Trigonal Cs2K2ZnBiSb from first principles

Cs2K2ZnBiSb was built from Cs2K2ZnSb2 (R-3m) by replacing 50% of the Sb by Bi in an ordered pattern.

How was it computed?
We optimised the atoms and lattice with plane-wave PBEsol in VASP, keeping the symmetry. For comparison we relaxed it with the hybrid HSE06 (VASP), the machine-learned potential SevenNet-0 and r2SCAN (GPAW).

Computing times, on virtual CPUs of a shared Intel Xeon server
Method | k-points | One run
PBEsol (VASP) | 5×5×5 | not given
r2SCAN (GPAW) | 5×5×5 | 21 min on 8 CPUs
TPSSh (VASP) | 3×3×3 | not given
HSE06 (VASP) | 3×3×3 | not given
SevenNet-0 | n/a | under 1 s on 1 CPU
One run is the wall time to compute the 7-atom cell from scratch, at fixed geometry with those k-points, plus any analysis of its bands, orbitals and charges, which differs between methods. Semilocal runs correct the energies, forces and stresses of TPSSh (VASP) and HSE06 (VASP) for a coarse k-mesh, and a single run's time leaves them out.

Spin-orbit coupling is left out of the properties listed below, though the crystal holds Bi and Sb. The HSE06 k-mesh is coarse, which can put its gap about 0.05 eV off.

Where are the atoms?
The crystal is trigonal (R3m). Its primitive cell in extended XYZ format, in Å:
7
Lattice="3.1432 5.4442 0 -3.1432 5.4442 0 0 -3.6295 9.5528" pbc="T T T"
K 0 0 6.025
K 0 7.259 3.588
Zn 0 7.259 9.528
Bi 0 0 2.529
Sb 0 7.259 7.046
Cs 0 3.629 1.146
Cs 0 3.629 8.35

What does the calculation predict?
Property | PBEsol | HSE06 | SevenNet-0 | r2SCAN
Band gap (eV) | 0.73 | 1.17 | n/a | 1.14
Formation energy (eV/atom) | −0.379 | −0.460 | −0.380 | n/a
Volume per atom (Å³) | 46.71 | 49.51 | 51.63 | 48.42
Bulk modulus (GPa) | 11 | n/a | 7 | 11
Harmonic-mean electron mass (m_e) | 0.222 | 0.231 | n/a | n/a
Harmonic-mean hole mass (m_e) | 1.27 | 1.27 | n/a | n/a
Shear modulus (GPa) | 6 | n/a | 5 | 6
Debye temperature from elasticity (K) | 114 | n/a | 102 | 116

In PBEsol the gap is indirect; the valence edge is mainly Bi p and Sb p.

What is known of its stability?
At 0 K, PBEsol finds no imaginary vibration at the zone centre.